Relaxed structures from a DFT study of Sn on S's site in CdS (F-43m)

They can include metastable forms and reference structures, such as a clean host or a free molecule. Learned potentials proposed many of the starting structures, and made any amorphous part.

A periodic cell (Cd27S26Sn, charge +2), relaxed in DD-RSH-CAM:
54
Lattice="-8.8163 0 8.8163 0 8.8163 8.8163 -8.8163 8.8163 0" pbc="T T T"
Cd -5.743 5.733 0.109
Cd -2.963 0.026 2.938
Cd -8.78 5.937 2.852
Cd -2.771 5.652 3.051
Cd -0.228 3.177 3.385
S -7.331 7.436 4.282
S -4.394 4.3 4.502
S -10.339 10.227 4.544
Cd -5.903 5.969 5.714
Cd -3.116 8.684 5.704
Cd -8.741 8.766 5.919
Cd -5.829 11.672 5.913
Cd -11.755 11.736 6.013
Cd -8.787 14.706 6.086
S -7.492 4.56 7.156
S -10.293 7.341 7.329
S -4.441 7.274 7.338
S -7.324 10.252 7.372
S -10.283 13.18 7.475
S -13.452 10.19 7.634
Cd -5.681 3.617 8.442
Cd -8.861 5.917 8.845
Cd -5.869 8.781 8.823
Cd -3.019 11.778 8.821
Cd -11.684 8.704 8.928
Cd -8.765 11.689 8.886
Cd -11.72 14.77 8.872
Sn -15.561 9.537 9.171
S -10.242 16.304 10.228
S -10.159 4.23 10.27
S -7.362 7.326 10.296
S -10.27 10.236 10.325
S -4.419 10.269 10.287
S -7.32 13.177 10.33
S -13.215 13.281 10.333
S -12.964 7.061 10.353
Cd -14.5 8.685 11.606
Cd -5.913 5.926 11.791
Cd -8.833 8.759 11.794
Cd -11.735 11.724 11.75
Cd -5.877 11.704 11.794
S -13.287 10.268 13.115
S -10.291 13.298 13.098
S -7.364 10.237 13.249
S -13.204 16.163 13.231
S -10.218 7.241 13.317
S -16.114 13.275 13.374
Cd -5.9 8.759 14.627
Cd -8.876 11.779 14.557
Cd -11.723 14.678 14.669
S -10.647 10.457 15.802
S -13.21 13.22 16.11
S -16.016 16.218 16.421
Cd -9.378 9.064 17.301

A periodic cell (Cd27S26Sn, charge +1, net moment 3 μB), relaxed in DD-RSH-CAM:
54
Lattice="-8.8163 0 8.8163 0 8.8163 8.8163 -8.8163 8.8163 0" pbc="T T T"
Cd -5.875 2.938 2.936
Cd -2.943 5.885 2.951
Cd -0.225 3.163 3.163
Cd -5.653 8.598 3.16
S -4.406 4.404 4.407
S -7.375 7.317 4.434
S -10.315 10.252 4.441
Cd -2.936 2.962 5.876
Cd -11.753 5.89 5.875
Cd -5.863 5.885 5.87
Cd -0.011 5.884 5.881
Cd -8.81 8.825 5.911
Cd -5.878 11.759 5.909
S -7.37 4.438 7.312
S -10.284 7.342 7.347
S -4.399 7.339 7.341
S -13.188 10.253 7.312
S -10.279 13.218 7.349
S -7.338 10.28 7.357
Cd -5.647 3.166 8.588
Cd -0.222 8.595 8.591
Cd -8.811 5.907 8.818
Cd -2.93 5.883 8.801
Cd -11.721 8.826 8.819
Cd -5.87 8.811 8.815
Cd -8.809 11.752 8.82
Cd -2.967 11.759 8.816
Cd -5.88 14.667 8.818
S -10.318 4.438 10.259
S -13.195 7.317 10.254
S -7.344 7.347 10.286
Sn -16.165 10.302 10.281
S -10.276 10.282 10.291
S -4.412 10.282 10.282
S -7.342 13.213 10.287
S -13.186 13.255 10.312
S -10.31 16.132 10.316
Cd -2.969 8.826 11.748
Cd -8.81 14.666 11.75
Cd -5.878 5.909 11.752
Cd -8.816 8.814 11.756
Cd -11.722 11.76 11.754
S -10.288 7.341 13.229
S -7.347 10.284 13.215
S -10.285 13.228 13.228
S -13.22 16.16 13.224
S -13.194 10.316 13.253
S -16.134 13.252 13.258
Cd -11.753 8.817 14.692
Cd -5.88 8.827 14.657
Cd -8.812 11.759 14.663
S -10.312 10.315 16.134
S -16.129 16.133 16.134
S -13.217 13.228 16.159

A periodic cell (Cd27S26Sn, net moment 2 μB), relaxed in DD-RSH-CAM:
54
Lattice="-8.8163 0 8.8163 0 8.8163 8.8163 -8.8163 8.8163 0" pbc="T T T"
Cd -5.889 5.915 0.025
Cd -8.794 5.914 2.918
Cd -2.953 5.866 2.941
Cd -0.182 3.103 3.119
Cd -5.71 8.817 3.136
S -4.397 4.373 4.412
S -7.329 7.315 4.44
S -10.311 10.231 4.44
Cd -11.755 5.894 5.874
Cd -5.864 5.863 5.859
Cd -2.933 8.718 5.879
Cd -8.784 8.797 5.892
Cd -11.749 11.742 5.881
Cd -8.807 14.678 5.9
S -7.381 4.438 7.296
S -13.194 10.233 7.315
S -10.281 13.192 7.348
S -10.286 7.348 7.353
S -4.409 7.294 7.364
S -7.333 10.28 7.353
Cd -5.722 3.101 8.612
Cd -8.813 5.894 8.818
Cd -11.751 8.799 8.849
Cd -5.861 8.812 8.807
Cd -8.804 11.747 8.826
Cd -11.728 14.678 8.824
S -10.317 4.43 10.262
S -13.204 7.328 10.316
S -7.344 7.348 10.285
Sn -16.15 10.233 10.299
S -10.281 10.28 10.294
S -4.405 10.282 10.277
S -13.199 13.232 10.297
S -7.341 13.219 10.287
S -10.288 16.156 10.258
Cd -5.882 5.886 11.744
Cd -2.943 8.801 11.722
Cd -5.879 11.751 11.746
Cd -8.825 8.813 11.764
Cd -11.736 11.762 11.77
S -10.265 7.294 13.217
S -7.35 10.283 13.218
S -10.278 13.268 13.199
S -13.226 16.161 13.211
S -13.1 10.328 13.349
S -16.134 13.239 13.259
Cd -5.901 8.801 14.674
Cd -14.667 11.764 14.723
Cd -8.84 11.772 14.651
S -10.403 10.341 16.039
S -16.172 16.146 16.145
S -13.236 13.269 16.179
Cd -8.987 8.834 17.431
Cd -11.78 11.771 17.612

A periodic cell (Cd27S26Sn, charge -1, net moment 1 μB), relaxed in DD-RSH-CAM:
54
Lattice="-8.8163 0 8.8163 0 8.8163 8.8163 -8.8163 8.8163 0" pbc="T T T"
Cd -11.702 8.845 2.919
Cd -2.946 5.866 2.951
Cd -5.826 8.694 3.03
S -4.396 4.371 4.41
S -10.247 10.34 4.375
S -7.376 7.254 4.479
Cd -8.81 8.84 5.84
Cd -11.752 5.886 5.879
Cd -5.846 5.862 5.864
Cd -0.032 5.863 5.882
Cd -14.698 8.843 5.914
Cd -2.938 8.794 5.875
Cd -11.756 11.705 5.872
S -7.404 4.49 7.274
S -4.407 7.32 7.348
S -10.312 7.405 7.332
S -7.34 10.278 7.348
S -10.294 13.183 7.338
S -13.258 10.342 7.379
Cd -0.054 8.688 8.717
Cd -5.887 3.19 8.805
Cd -14.678 5.872 8.807
Cd -8.845 5.93 8.788
Cd -2.929 5.863 8.792
Cd -11.804 8.845 8.831
Cd -5.868 8.811 8.809
Cd -8.81 11.752 8.82
S -10.337 4.477 10.24
S -13.171 7.273 10.273
S -7.341 7.346 10.288
Sn -16.168 10.212 10.278
S -10.284 10.279 10.291
S -4.403 10.279 10.28
S -7.344 13.214 10.285
S -13.16 13.296 10.337
S -10.338 16.086 10.294
Cd -5.879 11.753 11.747
Cd -8.795 3.188 11.773
Cd -8.819 8.813 11.761
Cd -11.775 11.732 11.777
Cd -8.831 14.688 11.76
Cd -14.654 14.752 11.786
S -10.284 7.322 13.218
S -7.346 10.281 13.223
S -10.296 13.204 13.234
S -13.187 16.226 13.245
S -13.176 10.254 13.274
S -16.093 13.309 13.301
Cd -14.664 11.734 14.683
Cd -8.837 11.732 14.71
S -10.33 10.251 16.11
S -16.13 16.069 16.086
S -13.202 13.203 16.162
Cd -11.723 11.73 17.614

A periodic cell (Cd27S26Sn, charge -2), relaxed in DD-RSH-CAM:
54
Lattice="-8.8163 0 8.8163 0 8.8163 8.8163 -8.8163 8.8163 0" pbc="T T T"
Cd -5.875 2.948 2.939
Cd -11.739 8.809 2.949
Cd -5.885 8.769 2.922
Cd -0.076 2.993 3.018
Cd -8.833 5.881 2.959
S -4.408 4.421 4.405
S -7.37 7.294 4.449
S -10.358 10.258 4.485
Cd -8.806 2.932 5.928
Cd -2.936 2.977 5.873
Cd -5.871 5.911 5.867
Cd -14.684 8.81 5.895
Cd -8.821 8.808 5.861
S -7.333 4.47 7.281
S -4.399 7.365 7.335
S -13.14 10.258 7.268
S -7.35 10.281 7.346
S -10.28 13.237 7.347
S -10.272 7.321 7.355
Cd -5.782 2.997 8.738
Cd -11.707 2.933 8.821
Cd -8.804 5.831 8.824
Cd -14.674 5.882 8.796
Cd -2.93 5.913 8.801
Cd -11.766 8.807 8.806
Cd -5.875 8.822 8.814
Cd -8.816 11.764 8.813
Cd -8.816 17.576 8.821
S -10.352 4.472 10.292
S -13.176 7.291 10.256
S -7.343 7.342 10.286
S -10.284 10.281 10.28
S -4.405 10.28 10.293
Sn -16.165 10.387 10.273
S -7.345 13.222 10.286
S -13.145 13.295 10.285
S -10.332 16.103 10.317
Cd -14.698 14.654 11.749
Cd -11.761 5.91 11.761
Cd -8.816 8.822 11.754
Cd -11.795 11.753 11.753
S -10.293 7.364 13.231
S -13.204 10.275 13.24
S -7.338 10.28 13.226
S -10.283 13.184 13.234
S -13.227 16.139 13.222
S -16.164 13.289 13.294
Cd -14.695 11.751 14.647
Cd -8.823 5.91 14.697
Cd -11.757 8.873 14.688
Cd -11.751 14.68 14.696
S -10.307 10.271 16.141
S -16.134 16.106 16.117
S -13.216 13.185 16.16

A periodic cell (Cd27S26Sn, charge +1, net moment 1 μB), relaxed in DD-RSH-CAM:
54
Lattice="-8.8163 0 8.8163 0 8.8163 8.8163 -8.8163 8.8163 0" pbc="T T T"
Cd -5.926 5.922 0.047
Cd -2.782 2.806 0.076
Cd -8.825 5.894 2.956
Cd -11.724 8.783 2.987
Cd -6.309 9.284 3.017
Cd -3.417 6.344 3.095
Cd -8.444 11.429 3.623
S -4.4 4.424 4.317
S -7.421 7.422 4.412
S -10.296 10.12 4.62
Cd -2.912 2.993 5.82
Cd -0.072 5.843 5.824
Cd -5.879 5.964 5.751
Cd -3.046 8.793 5.751
Cd -11.716 5.855 5.984
Cd -8.842 8.656 6.133
Cd -5.709 11.79 6.149
S -7.328 4.466 7.156
S -4.411 7.323 7.309
S -13.165 10.267 7.26
S -10.305 13.224 7.346
S -7.326 10.26 7.418
S -10.297 7.207 7.614
Cd -0.275 8.556 8.443
Cd -5.607 3.208 8.486
Cd -2.955 5.891 8.807
Cd -5.843 8.783 8.847
Cd -8.827 11.764 8.818
Cd -8.678 5.726 8.905
Cd -11.788 8.86 8.873
Sn -7.869 1.919 9.708
S -9.594 3.714 10.254
S -7.296 7.292 10.329
S -13.551 7.669 10.303
S -4.354 10.231 10.319
S -10.293 10.306 10.308
S -13.204 13.236 10.291
S -7.372 13.229 10.297
S -10.299 16.144 10.269
Cd -8.801 8.818 11.697
Cd -5.883 11.737 11.685
Cd -11.757 11.769 11.791
Cd -14.645 14.687 11.815
S -10.314 7.321 13.133
S -7.318 10.251 13.169
S -13.297 10.365 13.247
S -10.298 13.249 13.236
S -13.156 16.113 13.29
S -15.976 13.262 13.462
Cd -5.869 8.808 14.649
Cd -8.797 11.729 14.596
S -10.379 10.261 15.939
S -16.156 16.092 16.054
S -13.079 13.25 16.432

A periodic cell (Cd27S26Sn, charge +3, net moment 1 μB), relaxed in HSE06:
54
Lattice="-8.8163 0 8.8163 0 8.8163 8.8163 -8.8163 8.8163 0" pbc="T T T"
Cd -5.848 5.836 0.07
Cd -5.839 2.982 2.97
Cd -8.767 5.84 2.982
Cd -5.455 8.54 3.26
Cd -9.165 11.94 3.612
S -4.318 4.429 4.416
S -7.348 7.429 4.369
S -10.443 10.164 4.607
Cd -8.709 3.058 5.771
Cd -5.766 6.018 5.799
Cd -5.885 0.041 5.879
Cd -11.742 5.92 5.887
Cd -8.735 14.649 5.941
Cd -8.774 8.807 5.976
Cd -5.838 11.727 5.975
Cd -11.858 11.755 6.037
S -7.314 4.606 7.211
S -10.305 7.362 7.374
S -4.306 7.382 7.388
S -7.322 10.287 7.389
S -10.277 13.221 7.376
S -13.313 10.265 7.465
Cd -5.836 3.174 8.649
Cd -9.191 17.011 8.603
Cd -8.724 6.042 8.772
Cd -5.841 8.841 8.832
Cd -11.697 8.877 8.844
Cd -8.787 11.773 8.844
Cd -3.077 11.796 8.857
Cd -11.83 14.574 8.865
Sn -8.521 2.262 9.563
S -10.061 4.272 10.24
S -13.109 7.294 10.285
S -7.299 7.385 10.313
S -10.249 10.306 10.305
S -4.399 10.295 10.323
S -7.321 13.223 10.321
S -13.288 13.155 10.357
S -10.418 16.025 10.424
Cd -8.755 8.882 11.747
Cd -11.669 5.92 11.838
Cd -5.876 5.921 11.766
Cd -3.036 8.804 11.8
Cd -11.677 11.779 11.752
S -7.304 10.315 13.233
S -10.148 7.343 13.265
S -13.099 10.328 13.318
S -16.083 13.191 13.276
S -10.293 13.255 13.253
S -13.27 16.148 13.285
Cd -11.691 8.748 14.676
S -13.197 13.257 16.173
S -16.092 16.134 16.209
S -10.029 10.421 16.38

A periodic cell (Cd27S26Sn, charge +1, atomic moments summing to 1.7 μB), relaxed in r2SCAN:
54
Lattice="-8.8163 0 8.8163 0 8.8163 8.8163 -8.8163 8.8163 0" pbc="T T T"
Cd -0.178 3.119 3.116
Cd -5.701 8.646 3.111
S -4.407 4.405 4.407
S -7.376 7.325 4.428
S -10.307 10.252 4.438
Cd -2.934 2.957 5.877
Cd -11.752 5.889 5.877
Cd -5.871 5.889 5.873
Cd -8.807 8.827 5.914
Cd -5.881 11.756 5.908
S -7.371 4.431 7.321
S -10.284 7.34 7.346
S -4.401 7.342 7.345
S -13.192 10.253 7.32
S -7.339 10.28 7.358
S -10.276 13.218 7.352
Cd -5.694 3.12 8.635
Cd -0.176 8.64 8.637
Cd -8.808 5.911 8.821
Cd -2.933 5.883 8.808
Cd -11.718 8.828 8.821
Cd -5.876 8.814 8.815
Cd -8.81 11.751 8.819
Cd -2.966 11.758 8.819
Cd -5.88 14.667 8.819
S -10.31 4.432 10.258
S -13.201 7.324 10.253
S -7.344 7.349 10.286
Sn -16.164 10.308 10.277
S -10.274 10.281 10.289
S -4.414 10.279 10.281
S -13.194 13.245 10.314
S -7.344 13.211 10.284
S -10.304 16.135 10.318
Cd -5.882 5.909 11.749
Cd -2.97 8.828 11.75
Cd -11.757 5.889 11.76
Cd -8.815 8.817 11.752
Cd -11.722 11.756 11.751
Cd -5.878 11.755 11.751
Cd -8.807 14.666 11.751
S -10.284 7.344 13.227
S -13.204 10.316 13.243
S -7.348 10.28 13.214
S -10.287 13.226 13.23
S -13.22 16.155 13.225
S -16.132 13.243 13.251
Cd -8.82 5.883 14.694
Cd -11.755 8.824 14.69
Cd -5.88 8.828 14.658
Cd -8.809 11.758 14.663
S -10.304 10.315 16.14
S -16.128 16.137 16.14
S -13.217 13.226 16.157

A periodic cell (Cd27S26Sn, charge +3, net moment 1 μB), relaxed in DD-RSH-CAM:
54
Lattice="-8.8163 0 8.8163 0 8.8163 8.8163 -8.8163 8.8163 0" pbc="T T T"
Cd -5.848 5.838 0.07
Cd -5.839 2.982 2.97
Cd -8.766 5.84 2.984
Cd -5.462 8.549 3.251
Cd -9.165 11.932 3.615
S -4.316 4.428 4.416
S -7.348 7.432 4.367
S -10.446 10.16 4.613
Cd -8.708 3.058 5.769
Cd -5.764 6.022 5.796
Cd -5.885 0.041 5.88
Cd -11.743 5.922 5.885
Cd -8.727 14.65 5.94
Cd -8.773 8.805 5.976
Cd -5.838 11.727 5.973
Cd -11.858 11.753 6.039
S -7.311 4.606 7.212
S -10.306 7.36 7.374
S -4.304 7.383 7.389
S -7.323 10.287 7.388
S -10.275 13.224 7.373
S -13.314 10.264 7.467
Cd -9.192 17.006 8.609
Cd -5.834 3.17 8.652
Cd -8.722 6.043 8.771
Cd -5.84 8.841 8.831
Cd -11.697 8.876 8.843
Cd -8.786 11.774 8.843
Cd -3.083 11.796 8.855
Cd -11.831 14.572 8.867
Sn -8.529 2.263 9.56
S -10.059 4.268 10.24
S -13.109 7.295 10.284
S -7.298 7.385 10.314
S -10.248 10.307 10.304
S -4.4 10.295 10.324
S -7.321 13.224 10.321
S -13.289 13.153 10.359
S -10.421 16.02 10.429
Cd -8.755 8.882 11.746
Cd -11.668 5.922 11.836
Cd -5.876 5.919 11.767
Cd -3.034 8.804 11.8
Cd -11.676 11.779 11.753
S -7.304 10.315 13.234
S -10.145 7.344 13.266
S -13.098 10.33 13.317
S -16.083 13.188 13.273
S -10.293 13.256 13.255
S -13.272 16.15 13.284
Cd -11.688 8.754 14.676
S -13.199 13.259 16.171
S -16.091 16.138 16.212
S -10.031 10.419 16.38
